Relaxed structures: RuS2

Films of RuS2 with (110) faces were cut to different thicknesses. Each has the bulk's composition, and bare surfaces. The in-plane lattice was held at the bulk's, and all atoms relaxed.

The (110) surface of RuS2 (Pa-3), 3.9 Å film, relaxed in PBEsol (VASP):
12
Lattice="5.5786 0 0 0 7.8894 0 0 0 16.7656" pbc="T T F"
S 4.816 1.578 6.293
Ru 2.852 1.608 7.337
S 4.933 5.279 7.462
S 0.707 6.939 7.722
S 0.633 1.895 7.938
Ru 2.794 6.139 7.853
S 3.422 0.077 8.827
Ru 0.005 3.723 8.912
S 3.497 2.923 9.043
S 2.143 4.583 9.304
Ru 0.063 0.364 9.429
S 2.027 0.394 10.473

The (110) surface of RuS2 (Pa-3), 5.9 Å film, relaxed in PBEsol (VASP):
18
Lattice="5.5786 0 0 0 7.8894 0 0 0 18.7384" pbc="T T F"
S 4.9 2.016 6.526
S 4.944 5.09 7.382
S 0.649 6.802 7.392
Ru 2.881 1.866 7.513
Ru 2.773 5.969 7.569
S 0.618 1.973 8.207
S 3.461 7.853 8.457
Ru 0 0 9.369
S 3.465 2.97 9.352
Ru 0 3.945 9.369
S 2.114 4.919 9.386
S 2.118 0.036 10.281
S 4.961 5.917 10.531
Ru 2.805 1.921 11.17
Ru 2.698 6.023 11.226
S 4.93 1.088 11.347
S 0.634 2.799 11.357
S 0.678 5.873 12.213

The (110) surface of RuS2 (Pa-3), 7.9 Å film, relaxed in PBEsol (VASP):
24
Lattice="5.5786 0 0 0 7.8894 0 0 0 20.7112" pbc="T T F"
S 4.889 1.984 6.541
S 4.953 5.107 7.315
S 0.639 6.837 7.398
Ru 2.892 1.846 7.53
Ru 2.765 6.019 7.541
S 0.638 1.964 8.222
S 3.421 7.871 8.519
Ru 5.573 3.954 9.334
S 2.137 4.894 9.336
Ru 5.567 0 9.397
S 3.449 3 9.386
S 2.128 0.013 10.314
S 4.917 5.904 10.397
S 0.66 2.917 11.326
Ru 2.777 5.917 11.314
S 4.926 1.023 11.375
Ru 2.783 1.963 11.377
S 0.632 5.936 12.193
S 3.427 3.953 12.489
Ru 0.103 4.071 13.181
Ru 5.555 7.787 13.17
S 3.428 6.969 13.313
S 2.163 0.81 13.396
S 2.099 3.933 14.17
